Relaxed structures: Ta2O5

In Ta2O5, a fraction x of the Ta atoms was replaced by Nb. Every composition used one cell of 7 atoms with 2 of these sites, and the atoms and the lattice relaxed.

Ta2O5 (C2/m), relaxed in PBE (VASP):
{"group": "C2/m", "cell": {"a": 8.672, "b": 6.742, "c": 5.929, "beta": 131.62}, "sites": [["O", "2d", 0, 0.5, 0.5], ["O", "4e", 0.25, 0.25, 0], ["O", "4i", 0.0913, 0, 0.277], ["Ta", "4i", 0.2195, 0, 0.1198]]}

TaNbO5 (Cm), relaxed in PBEsol (SIESTA) (doubtful: it relaxed to a cell whose proportions differ from the given one's by over 8%):
{"group": "Cm", "cell": {"a": 8.211, "b": 6.884, "c": 5.221, "beta": 127.78}, "sites": [["Nb", "2a", 0.2635, 0.5, 0.8784], ["O", "2a", 0.0728, 0, 0.3037], ["O", "2a", 0.3994, 0.5, 0.6998], ["O", "2a", 0.485, 0, 0.4963], ["O", "4b", 0.2337, 0.2512, 0.0019], ["Ta", "2a", 0.2029, 0, 0.118]]}

Nb2O5 (C2/m), relaxed in PBE (VASP) (doubtful):
{"group": "C2/m", "cell": {"a": 8.522, "b": 6.737, "c": 5.774, "beta": 129.86}, "sites": [["Nb", "4i", 0.2233, 0, 0.128], ["O", "2d", 0, 0.5, 0.5], ["O", "4e", 0.25, 0.25, 0], ["O", "4i", 0.0892, 0, 0.2787]]}

Nb2O5 (C2/m), relaxed in LDA (GPAW) (doubtful: it relaxed to a cell whose proportions differ from the given one's by over 8%):
{"group": "C2/m", "cell": {"a": 8.085, "b": 6.762, "c": 5.129, "beta": 126.94}, "sites": [["Nb", "4i", 0.2227, 0, 0.127], ["O", "2d", 0, 0.5, 0.5], ["O", "4e", 0.25, 0.25, 0], ["O", "4i", 0.0861, 0, 0.2995]]}
